Relaxed structures: Al2Ga2P2AsSb

Films of Al2Ga2P2AsSb with (010) faces were cut to different thicknesses. Each has the bulk's composition, and bare surfaces. Indices refer to the conventional cell of the ordered crystal (Cm). The in-plane lattice was held at the bulk's, and all atoms relaxed.

Al2Ga2P2AsSb (Cm), relaxed in PBEsol (VASP):
{"group": "Cm", "cell": {"a": 13.327, "b": 4.016, "c": 6.947, "beta": 100.15}, "sites": [["Al", "2a", 0.2566, 0.5, 0.236], ["Al", "2a", 0.4981, 0.5, 0.9977], ["As", "2a", 0.1868, 0, 0.0641], ["Ga", "2a", 0.2592, 0, 0.769], ["Ga", "2a", 0.487, 0, 0.4967], ["P", "2a", 0.4366, 0.5, 0.3073], ["P", "2a", 0.4392, 0, 0.817], ["Sb", "2a", 0.1865, 0.5, 0.5621]]}

The (010) surface of Al2Ga2P2AsSb (Cm), 4.0 Å film, relaxed in PBEsol (VASP):
16
Lattice="6.9472 0.0001 0 -2.3482 13.1188 0 0 0 15.0081" pbc="T T F"
Sb 1.308 10.802 5.946
As 5.981 4.222 6.274
P 1.319 0.999 6.424
P 3.663 7.474 6.454
Al 3.341 9.653 7.213
Ga 0.917 13.096 7.182
Ga 0.924 3.107 7.334
Al 5.566 6.402 7.303
Ga -0.25 9.666 7.674
Al 4.392 12.962 7.705
Al 4.515 3.094 7.795
Ga 2.091 6.536 7.826
P 4.837 0.915 8.554
P 0.144 7.558 8.584
As 4.807 10.781 8.734
Sb 2.482 4.243 9.062

The (010) surface of Al2Ga2P2AsSb (Cm), 6.0 Å film, relaxed in PBEsol (VASP):
24
Lattice="6.9472 0.0001 0 -2.3482 13.1188 0 0 0 17.0162" pbc="T T F"
Sb 1.06 10.632 6.07
As 5.723 4.098 6.24
P 1.094 0.802 6.406
P 3.566 7.384 6.39
Ga 0.875 3.072 6.829
Al 3.389 9.65 6.86
Ga 0.879 13.116 6.931
Al 5.639 6.443 6.961
Al 0.123 0.165 8.508
P 4.766 0.936 8.508
Al 4.964 3.345 8.508
Sb 2.484 4.253 8.508
Ga 2.549 6.883 8.508
P 0.186 7.491 8.508
Ga 0.156 9.898 8.508
As 4.781 10.783 8.508
Al 5.639 6.443 10.055
Ga 0.879 13.116 10.085
Ga 0.875 3.072 10.187
Al 3.389 9.65 10.156
P 1.094 0.802 10.61
P 3.566 7.384 10.626
As 5.723 4.098 10.776
Sb 1.06 10.632 10.946

The (010) surface of Al2Ga2P2AsSb (Cm), 8.0 Å film, relaxed in PBEsol (VASP):
32
Lattice="6.9472 0.0001 0 -2.3482 13.1188 0 0 0 19.0242" pbc="T T F"
Sb 1.085 10.659 5.952
As 5.738 4.095 6.154
P 1.129 0.804 6.439
P 3.512 7.372 6.493
Ga 0.842 3.066 6.914
Al 3.283 9.628 7.014
Ga 0.884 13.067 7.019
Al 5.546 6.353 7.098
Ga 0.025 9.816 8.246
Al 4.89 3.288 8.322
Al 0.107 0.129 8.46
P 4.766 0.918 8.521
Ga 2.4 6.809 8.5
Sb 2.429 4.184 8.609
P 0.079 7.453 8.554
As 4.725 10.752 8.609
As 5.899 4.193 10.416
Sb 1.255 10.744 10.415
Ga 3.575 0.249 10.524
P 1.253 0.894 10.471
P 3.592 7.477 10.503
Al -1.067 6.688 10.564
Al 3.716 9.847 10.702
Ga 1.199 3.256 10.778
Al 4.372 12.912 11.926
Al 4.457 3.069 12.01
Ga 2.058 6.508 12.005
Ga -0.332 9.625 12.11
P 4.686 0.813 12.532
P -0.045 7.363 12.586
As 4.564 10.654 12.87
Sb 2.259 4.099 13.072

The (010) surface of Al2Ga2P2AsSb (Cm), 10.0 Å film, relaxed in PBEsol (VASP):
40
Lattice="6.9472 0.0001 0 -2.3482 13.1188 0 0 0 21.0323" pbc="T T F"
Sb 1.048 10.651 5.985
As 5.664 4.062 6.217
P 1.09 0.767 6.473
P 3.504 7.345 6.482
Ga 0.793 3.033 6.859
Al 3.276 9.605 6.942
Al 5.536 6.344 7.101
Ga 0.852 13.057 7.053
Ga 0.035 9.824 8.312
Al 4.857 3.276 8.417
Al 0.077 0.102 8.508
Sb 2.409 4.194 8.463
Ga 2.417 6.807 8.519
P 0.095 7.45 8.543
As 4.721 10.744 8.497
P 4.742 0.901 8.569
Ga 3.515 0.217 10.516
P 1.181 0.844 10.516
Ga 1.122 3.208 10.516
As 5.828 4.176 10.516
Al -1.056 6.686 10.516
P 3.585 7.454 10.516
Al 3.691 9.82 10.516
Sb 1.202 10.692 10.516
Al 0.077 0.102 12.524
P 4.742 0.901 12.463
Ga 2.417 6.807 12.513
P 0.095 7.45 12.489
As 4.721 10.744 12.535
Al 4.857 3.276 12.616
Sb 2.409 4.194 12.57
Ga 0.035 9.824 12.72
Al 5.536 6.344 13.931
Ga 0.852 13.057 13.979
Al 3.276 9.605 14.09
Ga 0.793 3.033 14.173
P 1.09 0.767 14.56
P 3.504 7.345 14.551
As 5.664 4.062 14.815
Sb 1.048 10.651 15.047
